Crystal record: ThRu2Sn2 (I4/mmm)

ThRu2Sn2 was built from ThPt2Ge2 (I4/mmm) by replacing Pt by Ru, then replacing Ge by Sn.

Our DFT code relaxed the cell in r2SCAN, with our DFT code's soft PAW datasets, plane waves to 500 eV, Gaussian smearing of 0.1 eV. A copy was also relaxed with PBEsol (our DFT code), the machine-learned potential PET-OMat-S and MS2 (VASP).

Computing times, on virtual CPUs of a shared Intel Xeon (Granite Rapids) server
Method | k-points | One run
r2SCAN (our DFT code) | 9×9×9 | 2.7 min on 1 CPU
r2SCAN (VASP) | 9×9×9 | not given
PBEsol (our DFT code) | 9×9×9 | 49 s on 1 CPU
MS2 (VASP) | 9×9×9 | not given
PET-OMat-S | n/a | under 1 s on 1 CPU
One run is the wall time to compute the 5-atom cell from scratch, at fixed geometry with those k-points, plus any analysis of its bands, orbitals and charges, which differs between methods.

A machine-learned potential finds that this structure, once disturbed, distorts and gains at least 44 meV per atom. The density of states is a broadened average over interpolated bands, and can be 20% or more from the value at the Fermi level itself.

The crystal is tetragonal (I4/mmm). Its primitive cell in POSCAR format:
ThRu2Sn2
1.0
3.2045 0 3.2045
3.2045 0 -3.2045
0 5.2567 3.2045
Sn Ru Th
2 2 1
Direct
0.3672 0.6328 0.2656
0.6328 0.3672 0.7344
0.75 0.75 0.5
0.25 0.25 0.5
0 0 0

At 0 K, PBEsol finds no imaginary vibration at the zone centre, though PET-OMat-S finds it unstable, with imaginary vibration in a supercell of 40 atoms (down to 47i cm⁻¹).

Formation energy (eV/atom): r2SCAN gives −0.354, PBEsol gives −0.299, PET-OMat-S gives −0.270, MS2 gives −0.366
Volume per atom (Å³): r2SCAN gives 21.59, PBEsol gives 21.10, PET-OMat-S gives 21.86, MS2 gives 21.08
Bulk modulus (GPa): PBEsol gives 141, PET-OMat-S gives 127
Density of states at E_F (states/eV per atom): r2SCAN gives 0.45, PBEsol gives 0.51, MS2 gives 0.46
Shear modulus (GPa): PBEsol gives 29, PET-OMat-S gives 31
Highest phonon at Γ (cm⁻¹): PBEsol gives 263, PET-OMat-S gives 252

It has no band gap in r2SCAN.